Hexagonal Ti2V3Ga3 from first principles

The starting structure is that of Zr3Ti2Si3 (P63/mcm), with Zr replaced by V, and Si replaced by Ga.

Method
VASP relaxed the atoms and the lattice in PBE, with PBE PAW potentials (Ti_pv, V_pv, Ga_d), a 520 eV cutoff, Gaussian smearing of 0.1 eV and 4×4×5 k-points along the computed cell's own vectors. The spins are collinear and spin–orbit coupling is left out, so no moment has an orbital part. An atom's moment is the part within a sphere round it, so the atoms' moments needn't add up to the cell's. In a test, a search of spin orders like the one below ended with antiparallel spins for three in four known antiferromagnets, and with parallel ones for seven in eight ferromagnets.

Computing times, on virtual CPUs of a shared Intel Xeon server
Method | k-points | Work | Runs | Total CPU time
PBE (VASP) | 4×4×5 | 1 cell of 16 atoms, relaxed | 5 | 3.2 h
A total includes any relaxation, mostly from another method's geometry, and further runs for band edges, spin states, other properties or references, whose cells and meshes can differ.

A machine-learned potential finds that the relaxed structure, once disturbed, distorts and gains about 20 meV per atom or more. The PBE formation energy is against the pure elements, each relaxed by the same method, and has no fitted corrections. In a test on known compounds, such values lay typically 0.05 eV per atom from measured enthalpies, and over 0.18 in one case of ten. It doesn't show whether the crystal is stable against other compounds.

Results
Property | Method and value
Net spin moment of the 16-atom cell | PBE gives 1.73 μB
Formation energy | PBE gives −0.146 eV/atom
Volume | PBE gives 15.21 Å³ per atom

In PBE the state given has parallel spins, and no gap or one of under 0.1 eV. Its spins started with sizes of 2.5 μB on V. The crystal was first relaxed from a start with parallel spins, and two other patterns of signs were then tried at that geometry. The first state is the one given. The nearest other had antiparallel spins that cancel, and lay 2 meV per atom of V above it. So small a difference leaves the true order open. The relaxation kept the symmetry of the atoms and their starting spins. Any distortions of under 0.02 Å were then averaged out.

Structure
The crystal is hexagonal, P63/mcm (No. 193), with a = 7.460 Å, c = 5.049 Å. These and the sites are of the conventional cell, and the computed one has 16 atoms.

Element | Site | Position | Spin moment in PBE (μB)
Ti | 4d | 1/3, 2/3, 0 | −0.03
V | 6g | 0, 0.2300, 3/4 | 0.29
Ga | 6g | 0, 0.3892, 1/4 | −0.01